Relaxed structures: PtPd2Te6

In PtPd2Te6, one Te atom in 24 (site 2 of 3) was replaced by S, Br or I. All runs used one cell of 36 atoms, in which the atoms and the lattice relaxed.

PtPd2Te6 (P-3m1), relaxed in HSE06 (our DFT code):
{"group": "P-3m1", "cell": {"a": 4.056, "c": 15.548}, "sites": [["Pd", "2c", 0, 0, 0.3344], ["Pt", "1a", 0, 0, 0], ["Te", "2d", "1/3", "2/3", 0.0862], ["Te", "2d", "1/3", "2/3", 0.4212], ["Te", "2d", "1/3", "2/3", 0.751]]}

PtPd2Te6 (P-3m1), relaxed in optB88-vdW (CP2K):
{"group": "P-3m1", "cell": {"a": 4.122, "c": 16.238}, "sites": [["Pd", "2c", 0, 0, 0.3341], ["Pt", "1a", 0, 0, 0], ["Te", "2d", "1/3", "2/3", 0.0865], ["Te", "2d", "1/3", "2/3", 0.4218], ["Te", "2d", "1/3", "2/3", 0.752]]}

S substituting for Te (site 2 of 3) in PtPd2Te6 (P-3m1), 1 in 24, relaxed in r2SCAN (our DFT code):
{"group": "P3m1", "cell": {"a": 8.1, "c": 15.779}, "sites": [["Pd", "1b", "1/3", "2/3", 0.3341], ["Pd", "1b", "1/3", "2/3", 0.6641], ["Pd", "3d", 0.3232, 0.1616, 0.3316], ["Pd", "3d", 0.3335, 0.1668, 0.6647], ["Pt", "1b", "1/3", "2/3", 0.0023], ["Pt", "3d", 0.3332, 0.1666, 0.0015], ["S", "1a", 0, 0, 0.2629], ["Te", "1a", 0, 0, 0.5777], ["Te", "1a", 0, 0, 0.9155], ["Te", "1c", "2/3", "1/3", 0.0874], ["Te", "1c", "2/3", "1/3", 0.4108], ["Te", "1c", "2/3", "1/3", 0.7505], ["Te", "3d", 0.0009, 0.5005, 0.9152], ["Te", "3d", 0.0019, 0.501, 0.2469], ["Te", "3d", 0.1667, 0.3334, 0.0889], ["Te", "3d", 0.1669, 0.3339, 0.4221], ["Te", "3d", 0.167, 0.3339, 0.7509], ["Te", "3d", 0.5, 0.0001, 0.5762]]}

S substituting for Te (site 2 of 3) in PtPd2Te6 (P-3m1), 1 in 24, relaxed in PBEsol (our DFT code):
{"group": "P3m1", "cell": {"a": 8.052, "c": 15.193}, "sites": [["Pd", "1b", "1/3", "2/3", 0.3337], ["Pd", "1b", "1/3", "2/3", 0.6646], ["Pd", "3d", 0.3226, 0.1613, 0.3302], ["Pd", "3d", 0.334, 0.167, 0.6659], ["Pt", "1b", "1/3", "2/3", 0.0027], ["Pt", "3d", 0.3329, 0.1664, 0.0014], ["S", "1a", 0, 0, 0.2589], ["Te", "1a", 0, 0, 0.5767], ["Te", "1a", 0, 0, 0.9123], ["Te", "1c", "2/3", "1/3", 0.0898], ["Te", "1c", "2/3", "1/3", 0.4132], ["Te", "1c", "2/3", "1/3", 0.7544], ["Te", "3d", 0.0014, 0.5007, 0.9125], ["Te", "3d", 0.0015, 0.5008, 0.2446], ["Te", "3d", 0.1661, 0.3322, 0.0918], ["Te", "3d", 0.1664, 0.3328, 0.4231], ["Te", "3d", 0.1672, 0.3343, 0.7539], ["Te", "3d", 0.5005, 0.001, 0.5747]]}

S substituting for Te (site 2 of 3) in PtPd2Te6 (P-3m1), 1 in 24, relaxed in HSE06 (our DFT code):
{"group": "P3m1", "cell": {"a": 8.075, "c": 15.527}, "sites": [["Pd", "1b", "1/3", "2/3", 0.3347], ["Pd", "1b", "1/3", "2/3", 0.6641], ["Pd", "3d", 0.323, 0.1615, 0.3319], ["Pd", "3d", 0.3335, 0.1667, 0.6649], ["Pt", "1b", "1/3", "2/3", 0.0018], ["Pt", "3d", 0.3333, 0.1666, 0.001], ["S", "1a", 0, 0, 0.2631], ["Te", "1a", 0, 0, 0.5781], ["Te", "1a", 0, 0, 0.9148], ["Te", "1c", "2/3", "1/3", 0.0871], ["Te", "1c", "2/3", "1/3", 0.4105], ["Te", "1c", "2/3", "1/3", 0.7505], ["Te", "3d", 0.0011, 0.5005, 0.9145], ["Te", "3d", 0.0021, 0.501, 0.2475], ["Te", "3d", 0.1667, 0.3335, 0.0886], ["Te", "3d", 0.167, 0.3339, 0.751], ["Te", "3d", 0.167, 0.3341, 0.4224], ["Te", "3d", 0.5001, 0.0001, 0.5765]]}

Br substituting for Te (site 2 of 3) in PtPd2Te6 (P-3m1), 1 in 24, relaxed in r2SCAN (our DFT code):
{"group": "P3m1", "cell": {"a": 8.117, "c": 15.976}, "sites": [["Br", "1a", 0, 0, 0.2431], ["Pd", "1b", "1/3", "2/3", 0.3371], ["Pd", "1b", "1/3", "2/3", 0.6647], ["Pd", "3d", 0.3329, 0.1665, 0.6646], ["Pd", "3d", 0.3369, 0.1685, 0.3385], ["Pt", "1b", "1/3", "2/3", 0.9971], ["Pt", "3d", 0.3338, 0.1669, 0.9992], ["Te", "1a", 0, 0, 0.5777], ["Te", "1a", 0, 0, 0.9144], ["Te", "1c", "2/3", "1/3", 0.0846], ["Te", "1c", "2/3", "1/3", 0.4252], ["Te", "1c", "2/3", "1/3", 0.7485], ["Te", "3d", 0.1662, 0.3323, 0.4229], ["Te", "3d", 0.1666, 0.3331, 0.7496], ["Te", "3d", 0.1685, 0.337, 0.0835], ["Te", "3d", 0.5005, 0.001, 0.9133], ["Te", "3d", 0.5011, 0.0022, 0.2531], ["Te", "3d", 0.5012, 0.0025, 0.5776]]}

Br substituting for Te (site 2 of 3) in PtPd2Te6 (P-3m1), 1 in 24, relaxed in PBEsol (our DFT code):
{"group": "P3m1", "cell": {"a": 8.071, "c": 15.306}, "sites": [["Br", "1a", 0, 0, 0.2417], ["Pd", "1b", "1/3", "2/3", 0.335], ["Pd", "1b", "1/3", "2/3", 0.6659], ["Pd", "3d", 0.3332, 0.1666, 0.6662], ["Pd", "3d", 0.3347, 0.1674, 0.3354], ["Pt", "1b", "1/3", "2/3", 0.9982], ["Pt", "3d", 0.3335, 0.1667, 0.0001], ["Te", "1a", 0, 0, 0.5767], ["Te", "1a", 0, 0, 0.9119], ["Te", "1c", "2/3", "1/3", 0.0885], ["Te", "1c", "2/3", "1/3", 0.4237], ["Te", "1c", "2/3", "1/3", 0.753], ["Te", "3d", 0.1661, 0.3321, 0.4236], ["Te", "3d", 0.1667, 0.3334, 0.7534], ["Te", "3d", 0.1685, 0.3371, 0.0877], ["Te", "3d", 0.5005, 0.001, 0.9111], ["Te", "3d", 0.5006, 0.0012, 0.248], ["Te", "3d", 0.5009, 0.0019, 0.5762]]}

Br substituting for Te (site 2 of 3) in PtPd2Te6 (P-3m1), 1 in 24, relaxed in HSE06 (our DFT code):
{"group": "P3m1", "cell": {"a": 8.09, "c": 15.71}, "sites": [["Br", "1a", 0, 0, 0.2397], ["Pd", "1b", "1/3", "2/3", 0.3376], ["Pd", "1b", "1/3", "2/3", 0.6644], ["Pd", "3d", 0.3328, 0.1664, 0.6647], ["Pd", "3d", 0.3355, 0.1678, 0.3385], ["Pt", "1b", "1/3", "2/3", 0.9967], ["Pt", "3d", 0.3339, 0.167, 0.9992], ["Te", "1a", 0, 0, 0.578], ["Te", "1a", 0, 0, 0.9142], ["Te", "1c", "2/3", "1/3", 0.0849], ["Te", "1c", "2/3", "1/3", 0.427], ["Te", "1c", "2/3", "1/3", 0.7484], ["Te", "3d", 0.1658, 0.3316, 0.4227], ["Te", "3d", 0.1667, 0.3333, 0.7495], ["Te", "3d", 0.1686, 0.3372, 0.0838], ["Te", "3d", 0.5005, 0.001, 0.9131], ["Te", "3d", 0.5015, 0.0031, 0.254], ["Te", "3d", 0.5019, 0.0039, 0.5775]]}

I substituting for Te (site 2 of 3) in PtPd2Te6 (P-3m1), 1 in 24, relaxed in r2SCAN (our DFT code):
{"group": "P3m1", "cell": {"a": 8.131, "c": 16.062}, "sites": [["I", "1a", 0, 0, 0.2417], ["Pd", "1b", "1/3", "2/3", 0.3396], ["Pd", "1b", "1/3", "2/3", 0.6656], ["Pd", "3d", 0.3324, 0.1662, 0.665], ["Pd", "3d", 0.3376, 0.1688, 0.341], ["Pt", "1b", "1/3", "2/3", 0.9936], ["Pt", "3d", 0.334, 0.167, 0.9967], ["Te", "1a", 0, 0, 0.5785], ["Te", "1a", 0, 0, 0.9124], ["Te", "1c", "2/3", "1/3", 0.0819], ["Te", "1c", "2/3", "1/3", 0.427], ["Te", "1c", "2/3", "1/3", 0.7481], ["Te", "3d", 0.1664, 0.3328, 0.7497], ["Te", "3d", 0.1669, 0.3338, 0.4258], ["Te", "3d", 0.169, 0.338, 0.0798], ["Te", "3d", 0.5007, 0.0015, 0.5789], ["Te", "3d", 0.5008, 0.0017, 0.2558], ["Te", "3d", 0.5009, 0.0018, 0.9111]]}

I substituting for Te (site 2 of 3) in PtPd2Te6 (P-3m1), 1 in 24, relaxed in PBEsol (our DFT code):
{"group": "P3m1", "cell": {"a": 8.088, "c": 15.34}, "sites": [["I", "1a", 0, 0, 0.2406], ["Pd", "1b", "1/3", "2/3", 0.3355], ["Pd", "1b", "1/3", "2/3", 0.6667], ["Pd", "3d", 0.3326, 0.1663, 0.6664], ["Pd", "3d", 0.3362, 0.1681, 0.3367], ["Pt", "1b", "1/3", "2/3", 0.9961], ["Pt", "3d", 0.3338, 0.1669, 0.9991], ["Te", "1a", 0, 0, 0.577], ["Te", "1a", 0, 0, 0.9112], ["Te", "1c", "2/3", "1/3", 0.0876], ["Te", "1c", "2/3", "1/3", 0.4251], ["Te", "1c", "2/3", "1/3", 0.7525], ["Te", "3d", 0.1665, 0.3329, 0.7536], ["Te", "3d", 0.1671, 0.3342, 0.4254], ["Te", "3d", 0.1692, 0.3385, 0.0855], ["Te", "3d", 0.5003, 0.0007, 0.2486], ["Te", "3d", 0.5004, 0.0007, 0.5773], ["Te", "3d", 0.501, 0.002, 0.9099]]}

I substituting for Te (site 2 of 3) in PtPd2Te6 (P-3m1), 1 in 24, relaxed in HSE06 (our DFT code):
{"group": "P3m1", "cell": {"a": 8.106, "c": 15.759}, "sites": [["I", "1a", 0, 0, 0.2398], ["Pd", "1b", "1/3", "2/3", 0.3391], ["Pd", "1b", "1/3", "2/3", 0.6656], ["Pd", "3d", 0.3322, 0.1661, 0.6651], ["Pd", "3d", 0.3364, 0.1682, 0.3403], ["Pt", "1b", "1/3", "2/3", 0.9939], ["Pt", "3d", 0.3341, 0.1671, 0.9972], ["Te", "1a", 0, 0, 0.5785], ["Te", "1a", 0, 0, 0.9124], ["Te", "1c", "2/3", "1/3", 0.0829], ["Te", "1c", "2/3", "1/3", 0.4276], ["Te", "1c", "2/3", "1/3", 0.7482], ["Te", "3d", 0.1664, 0.3328, 0.7499], ["Te", "3d", 0.1668, 0.3336, 0.4252], ["Te", "3d", 0.1691, 0.3381, 0.0808], ["Te", "3d", 0.5009, 0.0018, 0.9111], ["Te", "3d", 0.5012, 0.0024, 0.2555], ["Te", "3d", 0.5012, 0.0024, 0.5788]]}

I substituting for Te (site 2 of 3) in PtPd2Te6 (P-3m1), 1 in 24, relaxed in optB88-vdW (CP2K):
{"group": "P3m1", "cell": {"a": 8.239, "c": 16.402}, "sites": [["I", "1a", 0, 0, 0.2412], ["Pd", "1b", "1/3", "2/3", 0.3372], ["Pd", "1b", "1/3", "2/3", 0.666], ["Pd", "3d", 0.3327, 0.1664, 0.6656], ["Pd", "3d", 0.3377, 0.1688, 0.3384], ["Pt", "1b", "1/3", "2/3", 0.9957], ["Pt", "3d", 0.3338, 0.1669, 0.9984], ["Te", "1a", 0, 0, 0.5784], ["Te", "1a", 0, 0, 0.913], ["Te", "1c", "2/3", "1/3", 0.0847], ["Te", "1c", "2/3", "1/3", 0.4253], ["Te", "1c", "2/3", "1/3", 0.7499], ["Te", "3d", 0.1665, 0.3329, 0.7511], ["Te", "3d", 0.1669, 0.3337, 0.4245], ["Te", "3d", 0.169, 0.338, 0.0827], ["Te", "3d", 0.5004, 0.0007, 0.5786], ["Te", "3d", 0.5005, 0.0009, 0.2519], ["Te", "3d", 0.5008, 0.0016, 0.9117]]}
